Relaxed structures: Te2MoO9

Hydrostatic pressure was applied to Te2MoO9. The atoms and the lattice relaxed at each pressure.

Te2MoO9 (P-3m1), at 3 GPa, relaxed in PBEsol (VASP):
{"group": "P-3m1", "cell": {"a": 5.324, "c": 6.516}, "sites": [["Mo", "1b", 0, 0, 0.5], ["O", "3e", 0, 0.5, 0], ["O", "6i", 0.1663, 0.3326, 0.3344], ["Te", "2d", "1/3", "2/3", 0.1666]]}

Te2MoO9 (P-3m1), at 6 GPa, relaxed in PBEsol (VASP):
{"group": "P-3m1", "cell": {"a": 5.299, "c": 6.49}, "sites": [["Mo", "1b", 0, 0, 0.5], ["O", "3e", 0, 0.5, 0], ["O", "6i", 0.1663, 0.3326, 0.3343], ["Te", "2d", "1/3", "2/3", 0.1665]]}

Te2MoO9 (P-3m1), at 9 GPa, relaxed in PBEsol (VASP):
{"group": "P-3m1", "cell": {"a": 5.279, "c": 6.459}, "sites": [["Mo", "1b", 0, 0, 0.5], ["O", "3e", 0, 0.5, 0], ["O", "6i", 0.1663, 0.3327, 0.3342], ["Te", "2d", "1/3", "2/3", 0.1664]]}
